Relaxed structures: Al5As2Sb3

In Al5As2Sb3, every Sb atom was replaced by P or Bi. Each began in the structure of Al5As2Sb3, and the atoms and the lattice relaxed within its symmetry.

Al5As2Sb3 (R3m), relaxed in SG4 (VASP):
{"group": "R3m", "cell": {"a": 4.213, "c": 51.673}, "sites": [["Al", "3a", 0, 0, 0.0018], ["Al", "3a", 0, 0, 0.1949], ["Al", "3a", 0, 0, 0.4052], ["Al", "3a", 0, 0, 0.5984], ["Al", "3a", 0, 0, 0.8], ["As", "3a", 0, 0, 0.4528], ["As", "3a", 0, 0, 0.8477], ["Sb", "3a", 0, 0, 0.0531], ["Sb", "3a", 0, 0, 0.2463], ["Sb", "3a", 0, 0, 0.6497]]}

Al5As2P3 (R3m), relaxed in SG4 (VASP):
{"group": "R3m", "cell": {"a": 3.916, "c": 47.964}, "sites": [["Al", "3a", 0, 0, 0.0008], ["Al", "3a", 0, 0, 0.2], ["Al", "3a", 0, 0, 0.3992], ["Al", "3a", 0, 0, 0.6025], ["Al", "3a", 0, 0, 0.7975], ["As", "3a", 0, 0, 0.149], ["As", "3a", 0, 0, 0.5514], ["P", "3a", 0, 0, 0.3499], ["P", "3a", 0, 0, 0.7483], ["P", "3a", 0, 0, 0.9515]]}

Al5As2Bi3 (R3m), relaxed in PBEsol (our DFT code):
{"group": "R3m", "cell": {"a": 4.295, "c": 52.789}, "sites": [["Al", "3a", 0, 0, 0.1998], ["Al", "3a", 0, 0, 0.4022], ["Al", "3a", 0, 0, 0.593], ["Al", "3a", 0, 0, 0.8069], ["Al", "3a", 0, 0, 0.9975], ["As", "3a", 0, 0, 0.1531], ["As", "3a", 0, 0, 0.5463], ["Bi", "3a", 0, 0, 0.3504], ["Bi", "3a", 0, 0, 0.7549], ["Bi", "3a", 0, 0, 0.9459]]}

Al5As2Bi3 (R3m), relaxed in SG4 (VASP):
{"group": "R3m", "cell": {"a": 4.284, "c": 52.675}, "sites": [["Al", "3a", 0, 0, 0.0026], ["Al", "3a", 0, 0, 0.1929], ["Al", "3a", 0, 0, 0.4072], ["Al", "3a", 0, 0, 0.5978], ["Al", "3a", 0, 0, 0.8001], ["As", "3a", 0, 0, 0.4539], ["As", "3a", 0, 0, 0.847], ["Bi", "3a", 0, 0, 0.0542], ["Bi", "3a", 0, 0, 0.2449], ["Bi", "3a", 0, 0, 0.6495]]}

Al5As2Bi3 (R3m), relaxed in HSE06 (our DFT code):
{"group": "R3m", "cell": {"a": 4.297, "c": 52.82}, "sites": [["Al", "3a", 0, 0, 0.1999], ["Al", "3a", 0, 0, 0.402], ["Al", "3a", 0, 0, 0.5934], ["Al", "3a", 0, 0, 0.8063], ["Al", "3a", 0, 0, 0.9977], ["As", "3a", 0, 0, 0.1531], ["As", "3a", 0, 0, 0.5467], ["Bi", "3a", 0, 0, 0.3503], ["Bi", "3a", 0, 0, 0.7545], ["Bi", "3a", 0, 0, 0.9461]]}

Al5As2Bi3 (R3m), held on the lattice of Al5As2Sb3, relaxed in r2SCAN (our DFT code):
{"group": "R3m", "cell": {"a": 4.228, "c": 51.853}, "sites": [["Al", "3a", 0, 0, 0.1999], ["Al", "3a", 0, 0, 0.4021], ["Al", "3a", 0, 0, 0.5932], ["Al", "3a", 0, 0, 0.8066], ["Al", "3a", 0, 0, 0.9977], ["As", "3a", 0, 0, 0.153], ["As", "3a", 0, 0, 0.5463], ["Bi", "3a", 0, 0, 0.3504], ["Bi", "3a", 0, 0, 0.7548], ["Bi", "3a", 0, 0, 0.946]]}

Al5As2Bi3 (R3m), held on the lattice of Al5As2Sb3, relaxed in PBEsol (our DFT code):
{"group": "R3m", "cell": {"a": 4.219, "c": 51.72}, "sites": [["Al", "3a", 0, 0, 0.0025], ["Al", "3a", 0, 0, 0.193], ["Al", "3a", 0, 0, 0.4071], ["Al", "3a", 0, 0, 0.5978], ["Al", "3a", 0, 0, 0.8001], ["As", "3a", 0, 0, 0.454], ["As", "3a", 0, 0, 0.8471], ["Bi", "3a", 0, 0, 0.0541], ["Bi", "3a", 0, 0, 0.2449], ["Bi", "3a", 0, 0, 0.6495]]}

Al5As2Bi3 (R3m), held on the lattice of Al5As2Sb3, relaxed in SG4 (VASP):
{"group": "R3m", "cell": {"a": 4.213, "c": 51.673}, "sites": [["Al", "3a", 0, 0, 0.1999], ["Al", "3a", 0, 0, 0.4023], ["Al", "3a", 0, 0, 0.5927], ["Al", "3a", 0, 0, 0.8073], ["Al", "3a", 0, 0, 0.9974], ["As", "3a", 0, 0, 0.1529], ["As", "3a", 0, 0, 0.5458], ["Bi", "3a", 0, 0, 0.3506], ["Bi", "3a", 0, 0, 0.7553], ["Bi", "3a", 0, 0, 0.9459]]}

Al5As2Bi3 (R3m), held on the lattice of Al5As2Sb3, relaxed in HSE06 (our DFT code):
{"group": "R3m", "cell": {"a": 4.225, "c": 51.831}, "sites": [["Al", "3a", 0, 0, 0.0023], ["Al", "3a", 0, 0, 0.1935], ["Al", "3a", 0, 0, 0.4067], ["Al", "3a", 0, 0, 0.598], ["Al", "3a", 0, 0, 0.8], ["As", "3a", 0, 0, 0.4536], ["As", "3a", 0, 0, 0.8471], ["Bi", "3a", 0, 0, 0.0539], ["Bi", "3a", 0, 0, 0.2453], ["Bi", "3a", 0, 0, 0.6496]]}
